Relaxed structures from a DFT study of interstitial Ru in AlN (P63mc)

They can include metastable forms and reference structures, such as a clean host or a free molecule. Learned potentials proposed many of the starting structures, and made any amorphous part.

A periodic cell (Al32N32Ru, charge -3, net moment 1 μB), relaxed in DD-RSH-CAM:
65
Lattice="7.7677 2.6908 -4.9791 -1.5535 8.0724 -4.9791 7.7677 2.6908 4.9791" pbc="T T T"
Al 6.367 8.868 -8.447
N 4.696 9.934 -8.41
Al 3.346 9.03 -7.341
Ru 5.713 9.666 -6.555
N 7.721 6.341 -5.591
N 9.302 9.009 -5.556
N 10.822 11.663 -5.6
N 4.666 6.304 -5.525
N 2.9 8.951 -5.362
Al 12.395 12.614 -5.244
Al 4.668 4.508 -4.955
Al 7.731 4.523 -5.006
Al 9.28 7.224 -4.993
Al 7.715 9.918 -4.982
Al 10.854 9.92 -4.966
Al 3.082 7.174 -4.933
Al 6.182 7.191 -4.885
Al 4.421 9.921 -4.768
N 6.147 8.977 -4.675
N 0.211 7.186 -3.483
N 1.577 4.478 -3.07
N 4.676 4.466 -3.054
N 7.755 4.525 -3.14
N 3.102 7.155 -3.05
N 9.318 7.202 -3.113
N 10.915 9.933 -3.087
N 10.732 4.493 -2.994
N 12.345 7.266 -3.018
N 6.211 7.073 -2.924
N 7.863 9.937 -2.929
N 4.503 9.955 -2.867
Al 6.204 8.989 -2.762
Al 6.278 3.544 -2.463
Al 4.62 6.239 -2.481
Al 7.82 6.247 -2.514
Al 1.5 6.293 -2.51
Al 2.965 8.965 -2.48
Al 9.406 8.989 -2.537
Al 12.478 9.117 -2.474
Al 9.103 3.362 -2.406
Al 3.143 3.584 -2.443
Al 10.839 6.281 -2.449
N 1.49 0.993 -0.664
N 7.86 6.243 -0.653
N 13.96 6.38 -0.654
N 9.425 8.901 -0.685
N 4.565 6.285 -0.627
N 10.905 6.299 -0.557
N 6.256 8.932 -0.595
N 3.061 3.612 -0.546
N 6.128 3.732 -0.407
N 9.365 3.682 -0.44
Al 6.225 7.033 -0.277
Al 7.894 9.924 -0.34
Al 7.765 4.493 0.044
Al 9.348 7.169 -0.001
Al 2.964 1.813 0.107
Al 10.919 4.524 0.075
Al 4.573 4.561 0.08
N 6.268 6.996 1.598
N 7.786 4.51 1.926
N 10.987 4.515 1.964
Al 6.165 3.703 2.468
Al 9.383 3.669 2.457
Al 7.76 6.309 2.457

A periodic cell (Al32N32Ru, charge -4), relaxed in DD-RSH-CAM:
65
Lattice="7.7677 2.6908 -4.9791 -1.5535 8.0724 -4.9791 7.7677 2.6908 4.9791" pbc="T T T"
Ru 6.249 10.712 -8.463
Al 3.044 8.95 -7.325
Al 6.227 8.807 -7.223
N 4.613 9.803 -7.188
N 7.858 9.805 -7.182
N 7.788 6.163 -5.593
N 4.605 6.258 -5.556
N 10.974 11.702 -5.608
N 2.931 8.881 -5.448
N 9.525 8.854 -5.444
Al 7.761 4.215 -5.287
N 6.228 8.803 -5.307
Al 12.648 12.693 -5.305
Al 4.575 9.832 -5.214
Al 7.863 9.816 -5.213
Al 6.23 7.005 -4.973
Al 3.037 7.141 -4.936
Al 9.308 7.09 -4.94
Al 10.944 9.926 -4.942
N 7.838 9.836 -3.278
N 4.611 9.858 -3.279
N 4.623 4.507 -3.058
N 6.222 7.027 -3.143
N 9.287 7.161 -3.051
N 12.284 7.255 -3.146
N 10.877 9.905 -3.052
N 1.569 4.486 -3.046
N 10.902 4.532 -3.035
N 3.111 7.159 -3.047
N 13.96 9.803 -3.016
Al 6.218 8.932 -2.948
Al 3.153 8.996 -2.552
Al 3.108 3.57 -2.469
Al 4.677 6.29 -2.464
Al 10.853 6.308 -2.468
Al 9.298 8.986 -2.539
Al 12.394 8.966 -2.465
Al 6.119 3.643 -2.305
Al 9.45 3.649 -2.268
Al 1.638 6.228 -2.341
Al 7.748 6.349 -2.346
N 7.791 4.561 -2.238
N 1.624 0.961 -1.084
N 6.2 8.89 -1.107
N 13.844 6.366 -1.041
N 3.079 3.537 -0.583
N 4.696 6.341 -0.578
N 10.863 6.335 -0.579
N 9.269 9.002 -0.615
N 7.753 6.479 -0.471
N 6.088 3.667 -0.387
N 9.468 3.662 -0.354
Al 7.568 9.983 -0.346
Al 7.761 4.579 -0.239
Al 2.95 1.713 0
Al 4.554 4.554 0.002
Al 11.022 4.553 0
Al 12.479 7.145 -0.038
Al 9.314 7.255 0.043
Al 6.211 7.381 0.011
N 7.762 4.528 1.699
N 11.009 4.549 1.835
Al 6.161 3.623 2.095
Al 9.359 3.607 2.059
Al 7.772 6.215 2.439

A periodic cell (Al32N32Ru), relaxed in DD-RSH-CAM:
65
Lattice="7.7677 2.6908 -4.9791 -1.5535 8.0724 -4.9791 7.7677 2.6908 4.9791" pbc="T T T"
N 4.69 9.93 -8.041
N 7.737 9.879 -8.014
Al 6.191 8.989 -7.42
Al 3.096 7.303 -5.794
N 3.088 9.109 -5.683
N 4.69 6.257 -5.629
N 7.744 6.278 -5.542
N 6.164 8.96 -5.527
N 9.219 8.945 -5.392
N 10.876 11.763 -5.38
Al 10.866 9.891 -5.297
Al 7.749 4.495 -4.957
Al 4.627 9.875 -4.961
Al 0.007 7.178 -4.94
Al 6.176 7.165 -4.942
Al 9.283 7.154 -4.936
Al 7.686 9.87 -4.912
Al 12.459 12.596 -4.932
Ru 3.1 5.844 -4.045
N 10.865 4.446 -3.105
N 7.756 4.501 -3.062
N 9.301 7.145 -3.063
N 12.418 7.137 -3.065
N 4.632 9.876 -3.053
N 1.545 4.542 -3.039
N 4.64 4.52 -3.042
N 6.214 7.192 -3.032
N 7.705 9.894 -3.037
N 14.005 9.897 -3.04
N 10.859 9.901 -2.834
Al 9.244 8.941 -2.573
Al 12.474 8.934 -2.575
Al 10.856 11.794 -2.632
Al 0.006 3.616 -2.459
Al 6.207 3.63 -2.464
Al 9.304 3.594 -2.472
Al 10.856 6.229 -2.541
Al 7.756 6.275 -2.463
Al 3.081 3.612 -2.439
Al 6.179 8.981 -2.444
Al 3.087 9.058 -2.358
Al 1.463 6.342 -2.302
Al 4.722 6.335 -2.303
N 3.093 7.269 -2.272
N 10.85 6.12 -0.709
N 1.534 0.901 -0.562
N 3.083 3.608 -0.553
N 6.211 3.593 -0.567
N 9.282 3.559 -0.571
N 7.768 6.268 -0.572
N 13.986 6.284 -0.584
N 6.21 8.974 -0.551
N 9.264 8.962 -0.645
N 4.737 6.25 -0.415
Al 9.361 7.106 -0.084
Al 12.367 7.088 -0.09
Al 3.091 1.793 -0.005
Al 4.662 4.458 0.038
Al 7.751 4.487 0.023
Al 10.814 4.459 0.031
Al 6.26 7.196 0.066
N 7.75 4.513 1.922
N 10.797 4.539 1.91
Al 6.216 3.593 2.506
Al 9.287 3.606 2.529

A periodic cell (Al32N32Ru, charge +2), relaxed in HSE06:
65
Lattice="7.7677 2.6908 -4.9791 -1.5535 8.0724 -4.9791 7.7677 2.6908 4.9791" pbc="T T T"
N 4.685 9.861 -8.046
N 7.815 9.873 -8.016
Al 3.149 8.945 -7.436
Al 6.234 8.948 -7.449
Ru 9.342 10.754 -6.714
N 7.781 6.287 -5.577
N 9.355 8.936 -5.578
N 6.245 8.955 -5.568
N 10.923 11.652 -5.578
N 4.68 6.271 -5.54
N 3.144 8.962 -5.524
Al 4.672 4.482 -4.968
Al 7.749 4.499 -5.027
Al 9.34 7.138 -4.961
Al 0.033 7.172 -4.975
Al 3.131 7.165 -4.974
Al 6.226 7.172 -4.967
Al 4.718 9.882 -5.024
Al 12.472 12.565 -4.962
Al 7.748 9.822 -4.91
Al 10.959 9.821 -4.905
N 1.578 4.321 -3.133
N 4.636 4.485 -3.068
N 7.651 4.556 -3.141
N 6.204 7.202 -3.068
N 9.341 7.163 -3.065
N 12.454 7.16 -3.07
N 4.818 9.932 -3.133
N 14.011 9.857 -3.069
N 10.896 4.445 -3.037
N 3.104 7.181 -3.033
N 10.913 9.848 -3.039
N 7.827 9.854 -3.044
Al 9.114 3.711 -2.604
Al 1.582 6.01 -2.607
Al 3.357 9.085 -2.607
Al 3.144 3.531 -2.457
Al 6.174 3.59 -2.494
Al 4.688 6.266 -2.453
Al 7.748 6.318 -2.493
Al 10.906 6.277 -2.47
Al 6.285 8.971 -2.457
Al 9.366 8.951 -2.456
Al 12.467 8.951 -2.462
N 1.565 0.894 -0.551
N 3.13 3.566 -0.559
N 6.237 3.59 -0.607
N 9.327 3.588 -0.594
N 4.697 6.261 -0.568
N 7.78 6.264 -0.607
N 10.905 6.264 -0.59
N 13.984 6.268 -0.599
N 6.247 8.965 -0.558
N 9.348 8.946 -0.545
Al 3.13 1.773 0.003
Al 4.689 4.47 0.015
Al 7.766 4.489 0.006
Al 9.34 7.123 -0.045
Al 6.244 7.163 0.015
Al 10.906 4.529 0.069
N 10.918 4.445 1.934
N 7.807 4.465 1.902
Al 6.255 3.614 2.491
Al 9.351 3.574 2.515
Al 7.768 6.236 2.491

A periodic cell (Al32N32Ru, charge +2), relaxed in DD-RSH-CAM:
65
Lattice="7.7677 2.6908 -4.9791 -1.5535 8.0724 -4.9791 7.7677 2.6908 4.9791" pbc="T T T"
N 4.685 9.861 -8.047
N 7.818 9.874 -8.014
Al 3.148 8.946 -7.436
Al 6.234 8.95 -7.449
Ru 9.343 10.754 -6.726
N 7.783 6.288 -5.577
N 6.245 8.955 -5.568
N 9.355 8.95 -5.58
N 10.911 11.646 -5.58
N 4.679 6.272 -5.54
N 3.143 8.964 -5.524
Al 4.673 4.482 -4.967
Al 7.748 4.499 -5.026
Al 9.34 7.146 -4.963
Al 0.031 7.172 -4.974
Al 3.13 7.166 -4.974
Al 6.226 7.171 -4.968
Al 4.718 9.882 -5.023
Al 12.466 12.561 -4.963
Al 7.745 9.821 -4.907
Al 10.962 9.819 -4.902
N 1.578 4.324 -3.131
N 4.637 4.486 -3.067
N 7.654 4.554 -3.139
N 6.204 7.201 -3.068
N 9.341 7.163 -3.068
N 12.454 7.159 -3.069
N 4.815 9.93 -3.131
N 14.012 9.857 -3.069
N 10.896 4.443 -3.035
N 3.101 7.183 -3.031
N 10.913 9.848 -3.038
N 7.825 9.854 -3.043
Al 9.116 3.71 -2.605
Al 1.582 6.011 -2.607
Al 3.356 9.084 -2.606
Al 3.144 3.532 -2.457
Al 6.174 3.59 -2.493
Al 4.686 6.267 -2.454
Al 7.749 6.317 -2.494
Al 10.905 6.276 -2.47
Al 6.284 8.97 -2.457
Al 9.365 8.951 -2.457
Al 12.468 8.95 -2.461
N 1.564 0.894 -0.552
N 3.129 3.568 -0.558
N 6.24 3.589 -0.607
N 9.339 3.581 -0.598
N 4.698 6.26 -0.568
N 7.782 6.261 -0.607
N 10.905 6.265 -0.589
N 13.984 6.266 -0.598
N 6.245 8.965 -0.559
N 9.347 8.946 -0.545
Al 3.129 1.774 0.005
Al 4.691 4.469 0.015
Al 7.774 4.485 0.004
Al 9.34 7.123 -0.044
Al 6.246 7.163 0.015
Al 10.905 4.532 0.072
N 10.917 4.446 1.935
N 7.807 4.465 1.899
Al 6.256 3.614 2.491
Al 9.351 3.574 2.515
Al 7.769 6.235 2.491

A periodic cell (Al32N32Ru, charge +3, atomic moments summing to 0.9 μB), relaxed in r2SCAN:
65
Lattice="7.7677 2.6908 -4.9791 -1.5535 8.0724 -4.9791 7.7677 2.6908 4.9791" pbc="T T T"
N 4.686 9.883 -8.049
N 7.801 9.883 -7.912
Al 3.129 9.006 -7.446
Al 6.211 8.991 -7.42
N 3.098 8.979 -5.554
N 10.92 11.738 -5.586
N 4.67 6.324 -5.51
N 7.761 6.289 -5.515
N 6.191 9.003 -5.524
N 9.366 9.016 -5.349
Al 11.037 9.985 -5.055
Al 7.772 4.478 -4.996
Al 9.339 7.113 -5.027
Al 6.228 7.218 -4.96
Al 4.62 9.924 -5.007
Al 7.699 9.94 -5.027
Al 12.445 12.624 -4.959
Al 4.696 4.522 -4.946
Al 3.122 7.211 -4.93
Al 0.017 7.313 -4.801
Al 9.466 9.076 -3.295
N 7.784 4.382 -3.104
N 4.7 4.526 -3.054
N 9.31 7.193 -3.058
N 7.755 9.89 -3.062
N 4.554 9.98 -3.122
N 11.005 9.96 -3.146
N 10.853 4.54 -3.048
N 3.135 7.21 -3.012
N 12.416 7.245 -3.05
N 6.311 7.262 -3.009
N 14.019 9.895 -3.02
N 1.594 4.503 -2.928
Al 7.787 6.08 -2.585
Al 6.022 9.131 -2.587
Al 6.215 3.583 -2.468
Al 4.708 6.305 -2.466
Al 3.073 9.03 -2.487
Al 0.014 3.602 -2.432
Al 3.178 3.597 -2.435
Al 9.354 3.615 -2.429
Al 1.602 6.306 -2.399
Al 10.908 6.32 -2.429
Al 12.455 9.011 -2.433
Ru 7.943 8.197 -1.671
N 1.577 0.935 -0.561
N 6.24 3.645 -0.578
N 4.732 6.303 -0.591
N 13.995 6.311 -0.593
N 7.829 6.354 -0.581
N 6.284 9.006 -0.578
N 3.149 3.61 -0.546
N 9.343 3.645 -0.544
N 10.914 6.308 -0.541
N 9.282 8.962 -0.375
Al 3.126 1.826 0.036
Al 4.685 4.524 0.035
Al 7.786 4.514 0.035
Al 10.916 4.518 0.038
Al 6.21 7.178 0.101
Al 9.441 7.145 0.183
N 7.79 4.521 1.921
N 10.901 4.509 1.927
Al 9.354 3.641 2.533
Al 6.199 3.674 2.499

A periodic cell (Al32N32Ru, charge +1, atomic moments summing to 0.9 μB), relaxed in r2SCAN:
65
Lattice="7.7677 2.6908 -4.9791 -1.5535 8.0724 -4.9791 7.7677 2.6908 4.9791" pbc="T T T"
N 4.668 9.897 -8.037
N 7.723 9.936 -7.889
Al 3.127 8.99 -7.449
Al 6.192 8.994 -7.421
N 4.661 6.307 -5.561
N 3.119 8.992 -5.552
N 10.914 11.751 -5.562
N 7.755 6.286 -5.535
N 6.184 8.991 -5.537
N 9.362 9.015 -5.326
Al 9.34 7.135 -5.064
Al 7.716 9.93 -5.064
Al 11.005 9.963 -5.102
Al 4.681 4.521 -4.957
Al 7.773 4.495 -4.975
Al 6.207 7.195 -4.989
Al 4.644 9.923 -4.984
Al 12.455 12.62 -4.95
N 1.609 6.331 -4.888
Al 3.18 7.239 -4.885
Al 0.011 7.299 -4.797
Al 9.444 9.066 -3.311
N 11.004 9.958 -3.171
N 4.673 4.501 -3.059
N 7.768 4.452 -3.085
N 6.189 7.181 -3.113
N 9.336 7.156 -3.11
N 7.73 9.924 -3.114
N 4.607 9.951 -3.098
N 10.867 4.526 -3.045
N 12.431 7.223 -3.049
N 14.017 9.899 -3.04
N 1.588 4.434 -2.909
N 3.195 7.258 -2.945
Al 1.584 6.312 -2.785
Al 7.738 6.193 -2.576
Al 6.087 9.025 -2.581
Al 6.218 3.599 -2.467
Al 4.695 6.279 -2.459
Al 3.1 9.049 -2.456
Al 12.445 9.007 -2.47
Al 0.002 3.59 -2.437
Al 3.165 3.573 -2.423
Al 9.331 3.652 -2.421
Al 10.89 6.321 -2.444
Ru 8.077 8.282 -1.62
N 1.574 0.94 -0.554
N 6.245 3.64 -0.574
N 4.743 6.291 -0.582
N 7.826 6.332 -0.565
N 13.996 6.316 -0.58
N 6.252 9.021 -0.568
N 3.163 3.596 -0.545
N 9.338 3.659 -0.544
N 10.906 6.304 -0.546
Al 3.132 1.814 0.041
Al 4.691 4.517 0.04
Al 7.789 4.532 0.037
Al 10.907 4.519 0.046
Al 6.237 7.201 0.062
Al 9.423 7.156 0.183
N 7.777 4.511 1.927
N 10.895 4.491 1.936
Al 6.214 3.645 2.509
Al 9.338 3.616 2.527

A periodic cell (Al32N32Ru, charge -1, atomic moments summing to 0.9 μB), relaxed in r2SCAN:
65
Lattice="7.7677 2.6908 -4.9791 -1.5535 8.0724 -4.9791 7.7677 2.6908 4.9791" pbc="T T T"
N 7.759 9.887 -8.234
N 4.712 9.894 -8.023
Al 3.131 9.079 -7.458
Al 6.303 8.959 -7.391
Ru 8.761 8.744 -6.534
N 4.772 6.229 -5.607
N 3.083 9.104 -5.603
N 7.747 6.221 -5.456
N 10.878 11.66 -5.529
N 6.083 8.993 -5.439
Al 3.299 7.299 -5.297
Al 4.686 4.487 -4.938
Al 7.754 4.459 -4.901
Al 6.235 7.189 -4.922
Al 4.593 9.939 -4.904
Al 10.91 9.907 -4.867
Al 12.432 12.563 -4.933
Al 9.312 7.097 -4.822
Al 7.636 9.956 -4.808
N 9.341 9.008 -4.68
Al 1.804 6.435 -3.537
N 3.378 7.336 -3.39
N 1.578 4.5 -3.244
N 12.422 7.182 -3.072
N 13.978 9.883 -3.09
N 7.789 4.448 -3.014
N 4.672 4.507 -3.038
N 10.878 4.455 -3.04
N 6.243 7.185 -3.034
N 4.621 9.934 -3.018
N 9.333 7.083 -2.892
N 7.666 9.963 -2.884
N 10.973 9.954 -2.882
Al 9.324 8.997 -2.737
Al 3.075 3.673 -2.459
Al 7.747 6.235 -2.451
Al 4.657 6.315 -2.493
Al 3.109 8.945 -2.471
Al 6.147 8.981 -2.467
Al 12.498 8.961 -2.487
Al 9.353 3.514 -2.427
Al 6.229 3.596 -2.438
Al 0.03 3.733 -2.411
Al 10.92 6.238 -2.447
N 1.545 0.956 -0.569
N 4.639 6.312 -0.578
N 7.72 6.291 -0.586
N 10.937 6.257 -0.575
N 6.165 8.958 -0.597
N 3.097 3.591 -0.541
N 6.196 3.641 -0.543
N 9.274 3.655 -0.507
N 13.987 6.267 -0.546
N 9.384 9.013 -0.508
Al 9.328 7.108 -0.157
Al 7.698 9.909 -0.159
Al 3.091 1.808 0.042
Al 4.632 4.518 0.016
Al 10.871 4.486 0.04
Al 6.202 7.196 0.018
Al 7.73 4.547 0.072
N 10.872 4.544 1.926
N 7.746 4.585 1.963
Al 6.223 3.638 2.54
Al 9.296 3.696 2.538
